Relaxed structures: CuInTe2

Biaxial strain was applied to CuInTe2 in the (001) plane. Positive strain is tensile. Indices refer to the conventional cell of the ordered crystal (Pmn21). The atoms and the rest of the lattice relaxed, so that the only stress is the imposed one.

CuInTe2 (Pmn21), relaxed in HISS:
{"group": "Pmn2_1", "cell": {"a": 4.439, "b": 8.815, "c": 6.189}, "sites": [["Cu", "2a", 0, 0.1099, 0.0044], ["In", "2a", 0, 0.6438, 0.9653], ["Te", "2a", 0, 0.3592, 0.7533], ["Te", "2a", 0, 0.8944, 0.7159]]}

CuInTe2 (Pmn21), -3% biaxial strain in the (001) plane, relaxed in r2SCAN:
{"group": "Pmn2_1", "cell": {"a": 4.293, "b": 8.605, "c": 6.433}, "sites": [["Cu", "2a", 0, 0.1091, 0.9986], ["In", "2a", 0, 0.6462, 0.9674], ["Te", "2a", 0, 0.3539, 0.76], ["Te", "2a", 0, 0.9003, 0.7129]]}

CuInTe2 (Pmn21), -3% biaxial strain in the (001) plane, relaxed in PBEsol:
{"group": "Pmn2_1", "cell": {"a": 4.234, "b": 8.555, "c": 6.401}, "sites": [["Cu", "2a", 0, 0.108, 0.9976], ["In", "2a", 0, 0.6451, 0.9663], ["Te", "2a", 0, 0.3509, 0.763], ["Te", "2a", 0, 0.9022, 0.712]]}

CuInTe2 (Pmn21), -3% biaxial strain in the (001) plane, relaxed in HSE06:
{"group": "Pmn2_1", "cell": {"a": 4.329, "b": 8.586, "c": 6.426}, "sites": [["Cu", "2a", 0, 0.1103, 0.0031], ["In", "2a", 0, 0.645, 0.966], ["Te", "2a", 0, 0.3558, 0.7541], ["Te", "2a", 0, 0.898, 0.7158]]}

CuInTe2 (Pmn21), -3% biaxial strain in the (001) plane, relaxed in HISS:
{"group": "Pmn2_1", "cell": {"a": 4.306, "b": 8.549, "c": 6.401}, "sites": [["Cu", "2a", 0, 0.111, 0.0027], ["In", "2a", 0, 0.6443, 0.9665], ["Te", "2a", 0, 0.3573, 0.7523], ["Te", "2a", 0, 0.8963, 0.7173]]}

CuInTe2 (Pmn21), -1.5% biaxial strain in the (001) plane, relaxed in r2SCAN:
{"group": "Pmn2_1", "cell": {"a": 4.359, "b": 8.738, "c": 6.321}, "sites": [["Cu", "2a", 0, 0.1089, 0.9992], ["In", "2a", 0, 0.6456, 0.9666], ["Te", "2a", 0, 0.3542, 0.7607], ["Te", "2a", 0, 0.8995, 0.7124]]}

CuInTe2 (Pmn21), -1.5% biaxial strain in the (001) plane, relaxed in PBEsol:
{"group": "Pmn2_1", "cell": {"a": 4.299, "b": 8.687, "c": 6.286}, "sites": [["Cu", "2a", 0, 0.1082, 0.9981], ["In", "2a", 0, 0.6448, 0.9656], ["Te", "2a", 0, 0.3513, 0.7638], ["Te", "2a", 0, 0.9017, 0.7114]]}

CuInTe2 (Pmn21), -1.5% biaxial strain in the (001) plane, relaxed in HSE06:
{"group": "Pmn2_1", "cell": {"a": 4.396, "b": 8.719, "c": 6.317}, "sites": [["Cu", "2a", 0, 0.1104, 0.0035], ["In", "2a", 0, 0.6451, 0.9656], ["Te", "2a", 0, 0.357, 0.7549], ["Te", "2a", 0, 0.8972, 0.7149]]}

CuInTe2 (Pmn21), -1.5% biaxial strain in the (001) plane, relaxed in HISS:
{"group": "Pmn2_1", "cell": {"a": 4.373, "b": 8.681, "c": 6.296}, "sites": [["Cu", "2a", 0, 0.1103, 0.0033], ["In", "2a", 0, 0.6438, 0.966], ["Te", "2a", 0, 0.3579, 0.753], ["Te", "2a", 0, 0.8952, 0.7166]]}

CuInTe2 (Pmn21), +1.5% biaxial strain in the (001) plane, relaxed in r2SCAN:
{"group": "Pmn2_1", "cell": {"a": 4.492, "b": 9.004, "c": 6.095}, "sites": [["Cu", "2a", 0, 0.1084, 0], ["In", "2a", 0, 0.6453, 0.9659], ["Te", "2a", 0, 0.3558, 0.7625], ["Te", "2a", 0, 0.8981, 0.7105]]}

CuInTe2 (Pmn21), +1.5% biaxial strain in the (001) plane, relaxed in PBEsol:
{"group": "Pmn2_1", "cell": {"a": 4.43, "b": 8.951, "c": 6.046}, "sites": [["Cu", "2a", 0, 0.1083, 0.9986], ["In", "2a", 0, 0.6444, 0.9649], ["Te", "2a", 0, 0.3528, 0.7661], ["Te", "2a", 0, 0.8999, 0.7093]]}

CuInTe2 (Pmn21), +1.5% biaxial strain in the (001) plane, relaxed in HSE06:
{"group": "Pmn2_1", "cell": {"a": 4.53, "b": 8.985, "c": 6.101}, "sites": [["Cu", "2a", 0, 0.1086, 0.0056], ["In", "2a", 0, 0.6439, 0.9643], ["Te", "2a", 0, 0.3587, 0.7558], ["Te", "2a", 0, 0.8949, 0.7133]]}

CuInTe2 (Pmn21), +1.5% biaxial strain in the (001) plane, relaxed in HISS:
{"group": "Pmn2_1", "cell": {"a": 4.506, "b": 8.945, "c": 6.085}, "sites": [["Cu", "2a", 0, 0.1092, 0.0052], ["In", "2a", 0, 0.6435, 0.9649], ["Te", "2a", 0, 0.3604, 0.7538], ["Te", "2a", 0, 0.8934, 0.715]]}

CuInTe2 (Pmn21), +3% biaxial strain in the (001) plane, relaxed in r2SCAN:
{"group": "Pmn2_1", "cell": {"a": 4.558, "b": 9.138, "c": 5.978}, "sites": [["Cu", "2a", 0, 0.1076, 0.0003], ["In", "2a", 0, 0.6451, 0.9657], ["Te", "2a", 0, 0.3567, 0.7636], ["Te", "2a", 0, 0.897, 0.7092]]}

CuInTe2 (Pmn21), +3% biaxial strain in the (001) plane, relaxed in PBEsol:
{"group": "Pmn2_1", "cell": {"a": 4.496, "b": 9.084, "c": 5.917}, "sites": [["Cu", "2a", 0, 0.1084, 0.9992], ["In", "2a", 0, 0.6445, 0.9647], ["Te", "2a", 0, 0.3539, 0.7674], ["Te", "2a", 0, 0.899, 0.7076]]}

CuInTe2 (Pmn21), +3% biaxial strain in the (001) plane, relaxed in HSE06:
{"group": "Pmn2_1", "cell": {"a": 4.597, "b": 9.118, "c": 5.993}, "sites": [["Cu", "2a", 0, 0.1076, 0.0062], ["In", "2a", 0, 0.6435, 0.964], ["Te", "2a", 0, 0.3599, 0.7563], ["Te", "2a", 0, 0.8936, 0.7124]]}

CuInTe2 (Pmn21), +3% biaxial strain in the (001) plane, relaxed in HISS:
{"group": "Pmn2_1", "cell": {"a": 4.572, "b": 9.078, "c": 5.981}, "sites": [["Cu", "2a", 0, 0.1074, 0.0065], ["In", "2a", 0, 0.6428, 0.9644], ["Te", "2a", 0, 0.3613, 0.7539], ["Te", "2a", 0, 0.8919, 0.7142]]}

CuInTe2 (Pmn21), +3% biaxial strain in the (001) plane, other dimensions held, relaxed in r2SCAN:
{"group": "Pmn2_1", "cell": {"a": 4.558, "b": 9.138, "c": 6.21}, "sites": [["Cu", "2a", 0, 0.1064, 0.0005], ["In", "2a", 0, 0.6449, 0.966], ["Te", "2a", 0, 0.3562, 0.7601], ["Te", "2a", 0, 0.8967, 0.7122]]}

CuInTe2 (Pmn21), +3% biaxial strain in the (001) plane, other dimensions held, relaxed in PBEsol:
{"group": "Pmn2_1", "cell": {"a": 4.496, "b": 9.084, "c": 6.168}, "sites": [["Cu", "2a", 0, 0.1069, 0.9975], ["In", "2a", 0, 0.6443, 0.966], ["Te", "2a", 0, 0.3526, 0.7649], ["Te", "2a", 0, 0.8989, 0.7105]]}

CuInTe2 (Pmn21), +3% biaxial strain in the (001) plane, other dimensions held, relaxed in HSE06:
{"group": "Pmn2_1", "cell": {"a": 4.597, "b": 9.118, "c": 6.208}, "sites": [["Cu", "2a", 0, 0.1057, 0.0087], ["In", "2a", 0, 0.6428, 0.9627], ["Te", "2a", 0, 0.36, 0.7515], ["Te", "2a", 0, 0.8933, 0.716]]}

CuInTe2 (Pmn21), +3% biaxial strain in the (001) plane, other dimensions held, relaxed in HISS:
{"group": "Pmn2_1", "cell": {"a": 4.572, "b": 9.078, "c": 6.189}, "sites": [["Cu", "2a", 0, 0.1047, 0.0107], ["In", "2a", 0, 0.6418, 0.9621], ["Te", "2a", 0, 0.3617, 0.7482], ["Te", "2a", 0, 0.8916, 0.7179]]}
